Crystal record: FeCo3Si2O8 (Imma)

The starting structure is that of Co2SiO4 (Imma), with the Co on one of its sites replaced by Fe.

Method
VASP relaxed the atoms and the lattice in PBE+U, with PBE PAW potentials (O, Si, Fe_pv, Co), a 520 eV cutoff, Gaussian smearing of 0.05 eV, U = 5.3 eV on Fe d, U = 3.32 eV on Co d and 5×5×5 k-points along the computed cell's own vectors. r2SCAN was run once at that geometry, with no U, from the same starting spins. The spins are collinear and spin–orbit coupling is left out, so no moment has an orbital part. An atom's moment is the part within a sphere round it, so the atoms' moments needn't add up to the cell's. In a test, such moments on V to Ni lay typically 0.2 to 0.4 μB from measured ordered moments. In a test, a search of spin orders like the one below ended with antiparallel spins for three in four known antiferromagnets, and with parallel ones for seven in eight ferromagnets.

Computing times, on virtual CPUs of a shared Intel Xeon server
Method | k-points | Work | Runs | Total CPU time
PBE+U (VASP) | 5×5×5 | 1 cell of 28 atoms, relaxed | 7 | 43 h
r2SCAN (VASP) | 5×5×5 | 1 cell of 28 atoms, fixed geometry | 1 | 9 h
A total includes any relaxation, mostly from another method's geometry, and further runs for band edges, spin states, other properties or references, whose cells and meshes can differ.

The PBE+U formation energy is against the pure elements, each relaxed by the same method but with no U on Fe or Co. It includes the fitted corrections of Wang et al. (2021) that the Materials Project uses: −0.687 eV for each O, −2.256 eV for each Fe and −1.638 eV for each Co. In a test on known compounds, such values lay typically 0.05 eV per atom from measured enthalpies, and over 0.18 in one case of ten. It doesn't show whether the crystal is stable against other compounds.

Structure
The crystal is orthorhombic (Imma). Its 28-atom cell in extended XYZ format, in Å:
28
Lattice="-2.906 5.7808 4.2521 2.906 -5.7808 4.2521 2.906 5.7808 -4.2521" pbc="T T T"
O 1.367 4.344 4.173
O 4.273 1.437 0.079
O 1.539 7.217 -0.079
O 1.539 4.344 0.079
O 1.539 1.437 0.079
O -1.367 4.344 4.173
O 1.367 -1.437 4.331
O 1.367 1.437 4.173
O 2.906 5.647 2.054
O 0 0.134 2.198
O 2.906 0.134 2.054
O 0 5.647 2.198
O 0 8.671 1.859
O 2.906 -2.89 2.393
O 2.906 2.89 1.853
O 0 2.89 2.399
Si 0 1.409 3.259
Si 2.906 4.371 0.993
Si 0 4.371 3.259
Si 2.906 1.409 0.993
Fe 0 0 0
Fe 0 5.781 0
Co 1.453 7.211 2.126
Co 1.453 4.35 -2.126
Co 1.453 -1.43 2.126
Co -1.453 7.211 2.126
Co 0 2.89 0.235
Co 2.906 2.89 4.017

Spin moments in μB, in the same order of atoms:
PBE+U: −0.03 0.02 0.02 −0.03 −0.03 0.02 0.02 −0.03 0.02 0.02 0.02 0.02 −0.05 −0.05 −0.02 −0.02 0.00 0.00 0.00 0.00 3.74 3.74 2.69 −2.69 2.69 −2.69 −2.73 −2.73
r2SCAN: −0.02 0.04 0.04 −0.02 −0.02 0.04 0.04 −0.02 0.03 0.03 0.03 0.03 −0.09 −0.09 −0.02 −0.02 0.00 0.00 0.00 0.00 3.67 3.67 2.62 −2.65 2.62 −2.65 −2.68 −2.68

Results
Property | Method and value
Net spin moment of the 28-atom cell | PBE+U gives 2.00 μB, r2SCAN gives 2.01 μB
Formation energy | PBE+U gives −2.134 eV/atom
Volume | PBE+U gives 10.20 Å³ per atom

In PBE+U the state given has antiparallel spins that don't cancel, and a gap at the computed k-points. Its spins started with sizes of 5 μB on Fe and 4 μB on Co. The crystal was first relaxed from a start with parallel spins, and two other patterns of signs were then tried at that geometry. The lower lay 13 meV per atom of Co or Fe below the first state, so it was relaxed in its turn and is the one given. The first had parallel spins, with a net moment of 26.00 μB for this cell. An order that wasn't tried may lie lower. The relaxation kept the symmetry of the atoms and their starting spins. Any distortions of under 0.02 Å were then averaged out.